Relaxed structures: Ba3Sc2Cu2O5S2

In Ba3Sc2Cu2O5S2, every S atom was replaced by Se or Te. Each began in the structure of Ba3Sc2Cu2O5S2, and the atoms and the lattice relaxed within its symmetry.

Ba3Sc2Cu2O5S2 (I4/mmm), relaxed in HSE06 (our DFT code):
{"group": "I4/mmm", "cell": {"a": 4.135, "c": 27.283}, "sites": [["Ba", "2a", 0, 0, 0], ["Ba", "4e", 0, 0, 0.1456], ["Cu", "4d", 0, 0.5, 0.25], ["O", "2b", 0, 0, 0.5], ["O", "8g", 0, 0.5, 0.083], ["S", "4e", 0, 0, 0.2982], ["Sc", "4e", 0, 0, 0.4274]]}

Ba3Sc2Cu2O5S2 (I4/mmm), relaxed in LDA (VASP):
{"group": "I4/mmm", "cell": {"a": 4.075, "c": 26.467}, "sites": [["Ba", "2a", 0, 0, 0], ["Ba", "4e", 0, 0, 0.1474], ["Cu", "4d", 0, 0.5, 0.25], ["O", "2b", 0, 0, 0.5], ["O", "8g", 0, 0.5, 0.0844], ["S", "4e", 0, 0, 0.2969], ["Sc", "4e", 0, 0, 0.4258]]}

Ba3Sc2Cu2O5S2 (I4/mmm), relaxed in BEEF-vdW (VASP):
{"group": "I4/mmm", "cell": {"a": 4.183, "c": 27.517}, "sites": [["Ba", "2a", 0, 0, 0], ["Ba", "4e", 0, 0, 0.1462], ["Cu", "4d", 0, 0.5, 0.25], ["O", "2b", 0, 0, 0.5], ["O", "8g", 0, 0.5, 0.0833], ["S", "4e", 0, 0, 0.2982], ["Sc", "4e", 0, 0, 0.4272]]}

Ba3Sc2Cu2O5S2 (I4/mmm), relaxed in HISS (our DFT code):
{"group": "I4/mmm", "cell": {"a": 4.128, "c": 27.225}, "sites": [["Ba", "2a", 0, 0, 0], ["Ba", "4e", 0, 0, 0.1455], ["Cu", "4d", 0, 0.5, 0.25], ["O", "2b", 0, 0, 0.5], ["O", "8g", 0, 0.5, 0.0829], ["S", "4e", 0, 0, 0.2982], ["Sc", "4e", 0, 0, 0.4274]]}

Ba3Sc2Cu2O5S2 (I4/mmm), relaxed in WC (SIESTA):
{"group": "I4/mmm", "cell": {"a": 4.119, "c": 26.944}, "sites": [["Ba", "2a", 0, 0, 0], ["Ba", "4e", 0, 0, 0.1469], ["Cu", "4d", 0, 0.5, 0.25], ["O", "2b", 0, 0, 0.5], ["O", "8g", 0, 0.5, 0.0837], ["S", "4e", 0, 0, 0.2976], ["Sc", "4e", 0, 0, 0.4266]]}

Ba3Sc2Cu2O5Se2 (I4/mmm), relaxed in PBEsol (our DFT code):
{"group": "I4/mmm", "cell": {"a": 4.144, "c": 27.367}, "sites": [["Ba", "2a", 0, 0, 0], ["Ba", "4e", 0, 0, 0.1429], ["Cu", "4d", 0, 0.5, 0.25], ["O", "2b", 0, 0, 0.5], ["O", "8g", 0, 0.5, 0.0816], ["Sc", "4e", 0, 0, 0.4281], ["Se", "4e", 0, 0, 0.3006]]}

Ba3Sc2Cu2O5Se2 (I4/mmm), relaxed in r2SCAN (our DFT code):
{"group": "I4/mmm", "cell": {"a": 4.176, "c": 27.854}, "sites": [["Ba", "2a", 0, 0, 0], ["Ba", "4e", 0, 0, 0.1419], ["Cu", "4d", 0, 0.5, 0.25], ["O", "2b", 0, 0, 0.5], ["O", "8g", 0, 0.5, 0.0807], ["Sc", "4e", 0, 0, 0.4291], ["Se", "4e", 0, 0, 0.3005]]}

Ba3Sc2Cu2O5Se2 (I4/mmm), relaxed in WC (SIESTA):
{"group": "I4/mmm", "cell": {"a": 4.164, "c": 27.471}, "sites": [["Ba", "2a", 0, 0, 0], ["Ba", "4e", 0, 0, 0.1427], ["Cu", "4d", 0, 0.5, 0.25], ["O", "2b", 0, 0, 0.5], ["O", "8g", 0, 0.5, 0.0813], ["Sc", "4e", 0, 0, 0.4283], ["Se", "4e", 0, 0, 0.302]]}

Ba3Sc2Cu2O5Te2 (I4/mmm), relaxed in PBEsol (our DFT code):
{"group": "I4/mmm", "cell": {"a": 4.204, "c": 28.521}, "sites": [["Ba", "2a", 0, 0, 0], ["Ba", "4e", 0, 0, 0.1353], ["Cu", "4d", 0, 0.5, 0.25], ["O", "2b", 0, 0, 0.5], ["O", "8g", 0, 0.5, 0.0772], ["Sc", "4e", 0, 0, 0.4313], ["Te", "4e", 0, 0, 0.3043]]}

Ba3Sc2Cu2O5Te2 (I4/mmm), relaxed in r2SCAN (our DFT code):
{"group": "I4/mmm", "cell": {"a": 4.237, "c": 29.086}, "sites": [["Ba", "2a", 0, 0, 0], ["Ba", "4e", 0, 0, 0.1342], ["Cu", "4d", 0, 0.5, 0.25], ["O", "2b", 0, 0, 0.5], ["O", "8g", 0, 0.5, 0.0762], ["Sc", "4e", 0, 0, 0.4325], ["Te", "4e", 0, 0, 0.3041]]}

Ba3Sc2Cu2O5Te2 (I4/mmm), relaxed in LDA (VASP):
{"group": "I4/mmm", "cell": {"a": 4.173, "c": 28.169}, "sites": [["Ba", "2a", 0, 0, 0], ["Ba", "4e", 0, 0, 0.1355], ["Cu", "4d", 0, 0.5, 0.25], ["O", "2b", 0, 0, 0.5], ["O", "8g", 0, 0.5, 0.0775], ["Sc", "4e", 0, 0, 0.4309], ["Te", "4e", 0, 0, 0.3044]]}

Ba3Sc2Cu2O5Te2 (I4/mmm), relaxed in BEEF-vdW (VASP):
{"group": "I4/mmm", "cell": {"a": 4.281, "c": 29.442}, "sites": [["Ba", "2a", 0, 0, 0], ["Ba", "4e", 0, 0, 0.1341], ["Cu", "4d", 0, 0.5, 0.25], ["O", "2b", 0, 0, 0.5], ["O", "8g", 0, 0.5, 0.0762], ["Sc", "4e", 0, 0, 0.4326], ["Te", "4e", 0, 0, 0.3051]]}

Ba3Sc2Cu2O5Te2 (I4/mmm), relaxed in HISS (our DFT code):
{"group": "I4/mmm", "cell": {"a": 4.222, "c": 29.168}, "sites": [["Ba", "2a", 0, 0, 0], ["Ba", "4e", 0, 0, 0.1333], ["Cu", "4d", 0, 0.5, 0.25], ["O", "2b", 0, 0, 0.5], ["O", "8g", 0, 0.5, 0.0759], ["Sc", "4e", 0, 0, 0.4329], ["Te", "4e", 0, 0, 0.3049]]}

Ba3Sc2Cu2O5Se2 (I4/mmm), held on the lattice of Ba3Sc2Cu2O5S2, relaxed in HSE06 (our DFT code):
{"group": "I4/mmm", "cell": {"a": 4.135, "c": 27.283}, "sites": [["Ba", "2a", 0, 0, 0], ["Ba", "4e", 0, 0, 0.1426], ["Cu", "4d", 0, 0.5, 0.25], ["O", "2b", 0, 0, 0.5], ["O", "8g", 0, 0.5, 0.0814], ["Sc", "4e", 0, 0, 0.4281], ["Se", "4e", 0, 0, 0.3018]]}

Ba3Sc2Cu2O5Se2 (I4/mmm), held on the lattice of Ba3Sc2Cu2O5S2, relaxed in PBEsol (our DFT code):
{"group": "I4/mmm", "cell": {"a": 4.103, "c": 26.823}, "sites": [["Ba", "2a", 0, 0, 0], ["Ba", "4e", 0, 0, 0.144], ["Cu", "4d", 0, 0.5, 0.25], ["O", "2b", 0, 0, 0.5], ["O", "8g", 0, 0.5, 0.0825], ["Sc", "4e", 0, 0, 0.427], ["Se", "4e", 0, 0, 0.3011]]}

Ba3Sc2Cu2O5Se2 (I4/mmm), held on the lattice of Ba3Sc2Cu2O5S2, relaxed in r2SCAN (our DFT code):
{"group": "I4/mmm", "cell": {"a": 4.137, "c": 27.255}, "sites": [["Ba", "2a", 0, 0, 0], ["Ba", "4e", 0, 0, 0.1431], ["Cu", "4d", 0, 0.5, 0.25], ["O", "2b", 0, 0, 0.5], ["O", "8g", 0, 0.5, 0.0816], ["Sc", "4e", 0, 0, 0.4279], ["Se", "4e", 0, 0, 0.3009]]}
